Relaxed structures: Ga2AlAs3

One point defect at a time was put into Ga2AlAs3: Ga-on-Al antisite; Al-on-Ga antisite (site 2 of 2); As vacancy (next to 1 Al and 3 Ga). The perfect cell has 24 atoms. Its lattice was held, and the atoms relaxed.

A neutral Ga-on-Al antisite in Ga2AlAs3 (P3m1), 24-atom cell, relaxed in PBE (GPAW):
{"group": "P3m1", "cell": {"a": 8.144, "c": 9.965}, "sites": [["Al", "3d", 0.5002, 0.0004, 0.9996], ["As", "1a", 0, 0, 0.2502], ["As", "1b", "1/3", "2/3", 0.583], ["As", "1c", "2/3", "1/3", 0.9183], ["As", "3d", 0.1675, 0.3349, 0.9177], ["As", "3d", 0.3334, 0.1667, 0.5834], ["As", "3d", 0.5, 0, 0.2487], ["Ga", "1a", 0, 0, 0.9997], ["Ga", "1b", "1/3", "2/3", 0.333], ["Ga", "1c", "2/3", "1/3", 0.6673], ["Ga", "3d", 0.1667, 0.3334, 0.6669], ["Ga", "3d", 0.3337, 0.1669, 0.3333]]}

A neutral Al-on-Ga antisite (site 2 of 2) in Ga2AlAs3 (P3m1), 24-atom cell, relaxed in PBE (GPAW):
{"group": "P3m1", "cell": {"a": 8.144, "c": 9.965}, "sites": [["Al", "1a", 0, 0, 0.6674], ["Al", "1b", "1/3", "2/3", 0.9996], ["Al", "3d", 0.3331, 0.1666, 0.9994], ["As", "1a", 0, 0, 0.9169], ["As", "1b", "1/3", "2/3", 0.2489], ["As", "1c", "2/3", "1/3", 0.5832], ["As", "3d", 0.0001, 0.5, 0.9182], ["As", "3d", 0.1659, 0.3317, 0.5838], ["As", "3d", 0.3332, 0.1666, 0.2486], ["Ga", "1c", "2/3", "1/3", 0.3329], ["Ga", "3d", 0.0003, 0.5001, 0.6669], ["Ga", "3d", 0.1667, 0.3334, 0.3334]]}

A neutral As vacancy (next to 1 Al and 3 Ga) in Ga2AlAs3 (P3m1), 24-atom cell, spin-polarized, relaxed in PBE (GPAW):
23
Lattice="8.1439 0 0 -4.0719 7.0528 0 0 0 9.9649" pbc="T T T"
Al 6.102 3.529 0.024
Al 3.905 6.966 0.352
As 6.045 3.493 2.496
As 2.009 3.59 2.46
As 0.039 7.004 2.461
Ga 6.376 1.017 3.045
Ga 4.068 5.008 3.058
Ga 2.381 1.378 3.447
Ga -0.088 4.656 3.368
As 6.141 1.137 5.656
As 4.052 4.754 5.664
As 2.033 1.178 5.87
As -0.022 4.694 5.905
Ga 4.134 2.388 6.557
Ga -0.058 2.307 6.69
Ga -2.106 5.857 6.692
Ga 2.061 5.898 6.658
As 4.068 2.352 9.116
As -0.061 2.226 9.233
As 1.964 5.841 9.193
As -2.183 5.897 9.234
Al 1.977 3.46 9.928
Al -0.093 7.041 9.929
